Relaxed structures: Fe2CoCuB4

A uniaxial stress strained Fe2CoCuB4 along [100]. Positive strain is tensile. Indices refer to the conventional cell of the ordered crystal (Imm2). The atoms and the rest of the lattice relaxed, so that the only stress is the imposed one.

Fe2CoCuB4 (Imm2), spin-polarized, relaxed in PBEsol (VASP):
{"group": "Imm2", "cell": {"a": 2.898, "b": 2.974, "c": 14.586}, "sites": [["B", "2a", 0, 0, 0.3437], ["B", "2a", 0, 0, 0.6568], ["B", "2b", 0, 0.5, 0.083], ["B", "2b", 0, 0.5, 0.4117], ["Co", "2b", 0, 0.5, 0.5565], ["Cu", "2a", 0, 0, 0.1996], ["Fe", "2a", 0, 0, 0.8028], ["Fe", "2b", 0, 0.5, 0.9459]]}

Fe2CoCuB4 (Imm2), -0.8% uniaxial strain along [100], spin-polarized, relaxed in PBEsol (VASP):
{"group": "Imm2", "cell": {"a": 2.875, "b": 2.985, "c": 14.612}, "sites": [["B", "2a", 0, 0, 0.0828], ["B", "2a", 0, 0, 0.4117], ["B", "2b", 0, 0.5, 0.3436], ["B", "2b", 0, 0.5, 0.6569], ["Co", "2a", 0, 0, 0.5564], ["Cu", "2b", 0, 0.5, 0.1997], ["Fe", "2a", 0, 0, 0.9459], ["Fe", "2b", 0, 0.5, 0.8029]]}

Fe2CoCuB4 (Imm2), -1.6% uniaxial strain along [100], spin-polarized, relaxed in PBEsol (VASP):
{"group": "Imm2", "cell": {"a": 2.852, "b": 2.995, "c": 14.638}, "sites": [["B", "2a", 0, 0, 0.3436], ["B", "2a", 0, 0, 0.657], ["B", "2b", 0, 0.5, 0.0827], ["B", "2b", 0, 0.5, 0.4116], ["Co", "2b", 0, 0.5, 0.5562], ["Cu", "2a", 0, 0, 0.1999], ["Fe", "2a", 0, 0, 0.8031], ["Fe", "2b", 0, 0.5, 0.946]]}

Fe2CoCuB4 (Imm2), -2.4% uniaxial strain along [100], spin-polarized, relaxed in PBEsol (VASP):
{"group": "Imm2", "cell": {"a": 2.829, "b": 3.006, "c": 14.665}, "sites": [["B", "2a", 0, 0, 0.3435], ["B", "2a", 0, 0, 0.6571], ["B", "2b", 0, 0.5, 0.0825], ["B", "2b", 0, 0.5, 0.4115], ["Co", "2b", 0, 0.5, 0.5561], ["Cu", "2a", 0, 0, 0.2], ["Fe", "2a", 0, 0, 0.8032], ["Fe", "2b", 0, 0.5, 0.946]]}

Fe2CoCuB4 (Imm2), -2.4% uniaxial strain along [100], other dimensions held, spin-polarized, relaxed in PBEsol (VASP):
{"group": "Imm2", "cell": {"a": 2.829, "b": 2.974, "c": 14.586}, "sites": [["B", "2a", 0, 0, 0.3433], ["B", "2a", 0, 0, 0.6573], ["B", "2b", 0, 0.5, 0.0827], ["B", "2b", 0, 0.5, 0.4117], ["Co", "2b", 0, 0.5, 0.5561], ["Cu", "2a", 0, 0, 0.1999], ["Fe", "2a", 0, 0, 0.8029], ["Fe", "2b", 0, 0.5, 0.946]]}
